Monoclinic CuAlSeTe from first principles

The starting structure is a calculated one from the Open Quantum Materials Database.

r2SCAN: meta-GGA DFT (VASP), gave the structure
HSE06: hybrid DFT (VASP), at the r2SCAN geometry
PBEsol: plane-wave DFT (VASP), relaxed for itself

Computing times, on virtual CPUs of a shared AMD EPYC server
Method | k-points | One run
r2SCAN (VASP) | 5×5×4 | not given
PBEsol (VASP) | 5×5×4 | not given
MS2 (GPAW) | 5×5×4 | 1.8 min on 6 CPUs
MS0 (VASP) | 5×5×4 | not given
HSE12 (VASP) | 3×3×3 | not given
HSE06 (VASP) | 3×3×3 | not given
One run is the wall time to compute the 8-atom cell from scratch, at fixed geometry with those k-points, plus any analysis of its bands, orbitals and charges, which differs between methods. Semilocal runs correct the energies, forces and stresses of HSE12 (VASP) and HSE06 (VASP) for a coarse k-mesh, and a single run's time leaves them out.

Spin-orbit coupling is left out of the properties listed below, though the crystal holds Te. The HSE06 k-mesh is coarse, which can put its gap about 0.05 eV off.

The crystal is monoclinic (Cc). Its primitive cell in POSCAR format:
CuAlSeTe
1.0
4.1124 -4.1125 0.005
4.1124 4.1125 0.005
-4.0381 0 5.7581
Al Cu Se Te
2 2 2 2
Direct
0.6371 0.4116 0.4994
0.4116 0.6371 0.9994
0.8631 0.136 0.0003
0.136 0.8631 0.5003
0.7622 0.5135 0.2492
0.5135 0.7622 0.7492
0.0132 0.2576 0.7504
0.2576 0.0132 0.2504

Al has 2 Se at 2.42 and 2 Te at 2.62 Å; Cu has 2 Se at 2.44 and 2 Te at 2.57 Å.

At 0 K, PBEsol finds no imaginary vibration at the zone centre.

Band gap (eV): r2SCAN gives 1.53, HSE06 gives 2.17, PBEsol gives 0.99
Formation energy (eV/atom): r2SCAN gives −0.579, PBEsol gives −0.436
Volume per atom (Å³): r2SCAN gives 24.37, PBEsol gives 23.99
Bulk modulus (GPa): r2SCAN gives 63, PBEsol gives 64
Harmonic-mean electron mass (m_e): r2SCAN gives 0.142, HSE06 gives 0.148, PBEsol gives 0.104
Harmonic-mean hole mass (m_e): r2SCAN gives 0.36, HSE06 gives 0.35, PBEsol gives 0.26

In r2SCAN the gap is direct; the valence edge is mainly Cu d and Te p; the conduction edge is mainly Al s, Se s and Te s.